Relaxed structures: B4N2AsP

A uniaxial stress strained B4N2AsP along [001]. Positive strain is tensile. Indices refer to the conventional cell of the ordered crystal (P1). The atoms and the rest of the lattice relaxed, so that the only stress is the imposed one.

B4N2AsP (P1), relaxed in PBE (CP2K):
8
Lattice="-0.7374 1.6358 2.7863 2.1179 3.7615 -2.7747 -5.525 -0.0075 0.0033" pbc="T T T"
B -3.223 3.701 -2.603
P -0.969 3.112 -0.562
B -4.684 2.655 0.131
N -4.462 1.16 0.39
N -3.74 3.843 0.369
B -2.325 3.498 0.897
B -3.105 0.794 0.993
As -2.408 2.083 2.328

B4N2AsP (P1), -1% uniaxial strain along [001], relaxed in PBEsol (VASP):
8
Lattice="-0.7101 1.6239 2.765 2.0668 3.7326 -2.7455 -5.4523 -0.0015 -0.035" pbc="T T T"
B -3.199 3.678 -2.609
P -0.96 3.089 -0.563
B -4.623 2.64 0.1
N -3.698 3.82 0.348
N -4.406 1.159 0.364
B -2.296 3.476 0.868
B -3.058 0.793 0.955
As -2.357 2.067 2.292

B4N2AsP (P1), -1% uniaxial strain along [001], relaxed in PBE (CP2K):
8
Lattice="-0.7134 1.6382 2.7978 2.0808 3.7655 -2.7769 -5.4697 -0.008 -0.0296" pbc="T T T"
B -3.205 3.704 -2.639
P -0.96 3.114 -0.579
B -4.635 2.657 0.103
N -4.419 1.163 0.375
N -3.704 3.849 0.36
B -2.293 3.502 0.892
B -3.067 0.796 0.984
As -2.37 2.084 2.315

B4N2AsP (P1), +1% uniaxial strain along [001], relaxed in PBEsol (VASP):
8
Lattice="-0.7596 1.6167 2.7379 2.1448 3.7265 -2.7409 -5.5624 -0.003 0.0345" pbc="T T T"
B -3.23 3.671 -2.534
P -0.977 3.085 -0.527
B -4.719 2.633 0.157
N -4.491 1.15 0.395
N -3.77 3.806 0.366
B -2.359 3.464 0.877
B -3.133 0.787 0.973
As -2.435 2.063 2.316

B4N2AsP (P1), +1% uniaxial strain along [001], relaxed in PBE (CP2K):
8
Lattice="-0.7606 1.6305 2.7741 2.1566 3.7599 -2.7756 -5.5801 -0.0097 0.036" pbc="T T T"
B -3.238 3.698 -2.571
P -0.976 3.11 -0.547
B -4.732 2.649 0.157
N -4.504 1.154 0.404
N -3.775 3.834 0.376
B -2.356 3.491 0.901
B -3.142 0.79 1.002
As -2.446 2.079 2.338

B4N2AsP (P1), +2% uniaxial strain along [001], relaxed in PBEsol (VASP):
8
Lattice="-0.783 1.6094 2.7243 2.1851 3.7255 -2.7431 -5.6175 -0.0068 0.0686" pbc="T T T"
B -3.244 3.668 -2.502
P -0.983 3.082 -0.512
B -4.765 2.625 0.183
N -4.533 1.142 0.41
N -3.804 3.794 0.372
B -2.389 3.454 0.879
B -3.17 0.78 0.982
As -2.472 2.056 2.326

B4N2AsP (P1), +2% uniaxial strain along [001], relaxed in PBE (CP2K):
8
Lattice="-0.7825 1.6222 2.7615 2.1967 3.7608 -2.7802 -5.6354 -0.0148 0.0681" pbc="T T T"
B -3.252 3.695 -2.543
P -0.981 3.108 -0.534
B -4.778 2.641 0.181
N -4.546 1.145 0.418
N -3.809 3.822 0.38
B -2.385 3.481 0.903
B -3.179 0.782 1.01
As -2.481 2.072 2.346

B4N2AsP (P1), +2% uniaxial strain along [001], other dimensions held, relaxed in PBEsol (VASP):
8
Lattice="-0.7503 1.6229 2.7519 2.1465 3.7279 -2.7403 -5.6176 0 0" pbc="T T T"
B -3.278 3.677 -2.565
P -0.992 3.088 -0.537
B -4.763 2.639 0.134
N -4.532 1.155 0.377
N -3.807 3.815 0.355
B -2.386 3.476 0.872
B -3.162 0.792 0.957
As -2.441 2.065 2.309

B4N2AsP (P1), +2% uniaxial strain along [001], other dimensions held, relaxed in PBE (CP2K):
8
Lattice="-0.752 1.6362 2.7863 2.1596 3.7613 -2.774 -5.6355 -0.0073 0.0029" pbc="T T T"
B -3.285 3.703 -2.599
P -0.991 3.113 -0.556
B -4.776 2.655 0.135
N -4.545 1.158 0.386
N -3.813 3.843 0.366
B -2.382 3.501 0.895
B -3.171 0.794 0.986
As -2.453 2.081 2.331
